ZnN2H4S (P21)

ZnN2H4S was derived from ZnN2H4Te (P21) by replacing Te by S.

Structure relaxed by PBEsol in our DFT code. Also run on that structure: the hybrid HSE06@PBE (GPAW) and LDA (VASP). Relaxed separately: the machine-learned potential PET-OMAD-S.

Computing times, on virtual CPUs of a shared Intel Xeon (Granite Rapids) server
Method | k-points | One run
PBEsol (our DFT code) | 6×4×3 | 60 s on 1 CPU
LDA (VASP) | 6×4×3 | not given
HSE06@PBE (GPAW) | 3×2×2 | not given
PET-OMAD-S | n/a | under 1 s on 1 CPU
One run is the wall time to compute the 16-atom cell from scratch, at fixed geometry with those k-points, plus any analysis of its bands, orbitals and charges, which differs between methods.

The formation energy's elemental references include the S8 molecule.

The crystal is monoclinic (P21). Its primitive cell in extended XYZ format, in Å:
16
Lattice="3.7427 0 -0.0514 0 6.1249 0 -1.0885 0 6.9894" pbc="T T T"
H 2.168 4.052 5.47
H 0.486 0.989 1.468
H -0.403 5.171 6.021
H 3.057 2.108 0.917
H 1.376 0.492 6.362
H 1.278 3.554 0.576
H 2.828 5.458 0.511
H -0.174 2.395 6.427
N 2.358 5.06 5.61
N 0.297 1.998 1.328
N 1.397 5.598 6.531
N 1.257 2.536 0.407
Zn 2.282 5.909 3.728
Zn 0.372 2.846 3.21
S 2.259 2.037 4.276
S 0.395 5.1 2.662

Zn has 1 N at 2.07 and 3 S at 2.31 to 2.32 Å.

Property | Method and value
Band gap (eV) | PBEsol gives 3.06, HSE06@PBE gives 4.42, LDA gives 2.96
Formation energy (eV/atom) | PBEsol gives −0.359, PET-OMAD-S gives −0.375
Volume per atom (Å³) | PBEsol gives 9.99, PET-OMAD-S gives 9.92
Mean static permittivity | PBEsol gives 5.8
Bulk modulus (GPa) | PBEsol gives 29, PET-OMAD-S gives 29
Harmonic-mean electron mass (m_e) | PBEsol gives 0.628, LDA gives 0.621
Harmonic-mean hole mass (m_e) | LDA gives 0.66

In PBEsol the gap is direct; the valence edge is mainly S p.

At 0 K, PBEsol finds no imaginary vibration at the zone centre.